Tetragonal KGaF4 from first principles

This crystal was derived from NaAuF4 (I4/mcm) by replacing Na by K, then replacing Au by Ga.

Method
The geometry is from PBE (Quantum ESPRESSO, 80 Ry cutoff) under symmetry constraints. Single-point runs followed with the hybrid HSE06@PBE (GPAW) and PBEsol+D3(BJ) (GPAW). Values from the machine-learned potential SevenNet-0 follow a separate relaxation.

Computing times, on virtual CPUs of a shared server
Method | k-points | One run
PBE (Quantum ESPRESSO) | 6×6×6 | not given
PBEsol+D3(BJ) (GPAW) | 6×6×6 | 4.5 min on 2 CPUs
HSE06@PBE (GPAW) | 3×3×3 | 3.7 min on 2 CPUs
SevenNet-0 | n/a | under 1 s on 1 CPU
One run is the wall time to compute the 12-atom cell from scratch, at fixed geometry with those k-points, plus any analysis of its bands, orbitals and charges, which differs between methods.

A machine-learned potential finds that this structure, once disturbed, distorts and gains at least 129 meV per atom. Relaxed with PBE (GPAW) in place of PBE (Quantum ESPRESSO), this cell has proportions that differ by 2%, so its geometry is uncertain.

Structure
data_KGaF4
_symmetry_space_group_name_H-M 'I4/mcm'
_symmetry_Int_Tables_number 140
_cell_length_a 5.667
_cell_length_b 5.667
_cell_length_c 11.932
_cell_angle_alpha 90
_cell_angle_beta 90
_cell_angle_gamma 90
loop_
_atom_site_label
_atom_site_fract_x
_atom_site_fract_y
_atom_site_fract_z
F1 0.166 0.334 0.1063
K1 0 0 0.25
Ga1 0 0.5 0

K has 8 F at 2.72 Å; Ga has 4 F at 1.84 Å.

Properties
Band gap (eV): PBE gives 4.79, HSE06@PBE gives 6.93, PBEsol+D3(BJ) gives 4.65
Formation energy (eV/atom): PBE gives −2.644, SevenNet-0 gives −2.595
Volume per atom (Å³): PBE gives 15.97, SevenNet-0 gives 15.73
Harmonic-mean electron mass (m_e): PBEsol+D3(BJ) gives 0.705

In PBE the gap is direct; the valence edge is mainly F p.

Stability
At 0 K, SevenNet-0 finds it unstable, with imaginary vibration at the zone centre (down to 97i cm⁻¹).